Computed properties of Fe3SnGe (R3m)

The starting structure is that of Fe3Sn2 (R-3m), with 1/2 of the Sn replaced by Ge in one ordered arrangement.

Structure relaxed by PBE in our DFT code. Also run on that structure: r2SCAN (VASP) and optB86b-vdW (VASP). Relaxed separately: the machine-learned potential MACE-MPA-0.

Computing times, on virtual CPUs of a shared Intel Xeon (Granite Rapids) server
Method | k-points | One run
PBE (our DFT code) | 7×7×7 | 4 min on 2 CPUs
optB86b-vdW (VASP) | 7×7×7 | not given
r2SCAN (VASP) | 7×7×7 | not given
MACE-MPA-0 | n/a | under 1 s on 1 CPU
One run is the wall time to compute the 10-atom cell from scratch, at fixed geometry with those k-points, plus any analysis of its bands, orbitals and charges, which differs between methods.

The density of states is a broadened average over interpolated bands, and can be 20% or more from the value at the Fermi level itself. Bulk Fe3SnGe was computed with parallel spins. At its relaxed geometry under PBE, the lower of two antiparallel starts ends within 15 meV per magnetic atom, so the true order is left open.

{"space_group": "R3m (No. 160, hexagonal axes)", "abc_angstrom": [5.183, 5.183, 19.317], "angles": [90, 90, 120], "sites": [["Fe", "9b", 0.0024, 0.5012, 0.1099], ["Fe", "9b", 0.1742, 0.3485, 0.22], ["Ge", "3a", 0, 0, 0.1148], ["Ge", "3a", 0, 0, 0.6678], ["Sn", "3a", 0, 0, 0.8972], ["Sn", "3a", 0, 0, 0.3305]]}

At 0 K, MACE-MPA-0 finds no imaginary vibration in a supercell of 80 atoms.

Property | Method and value
Formation energy (eV/atom) | PBE gives −0.028, MACE-MPA-0 gives −0.012
Spin moment per atom (μB) | PBE gives 1.19, r2SCAN gives 1.41, optB86b-vdW gives 1.16
Volume per atom (Å³) | PBE gives 14.98, MACE-MPA-0 gives 15.04
Bulk modulus (GPa) | MACE-MPA-0 gives 87
Density of states at E_F (states/eV per atom) | PBE gives 0.54, r2SCAN gives 0.60, optB86b-vdW gives 0.61

It has no band gap in PBE, and the states at the Fermi level are mainly Fe d.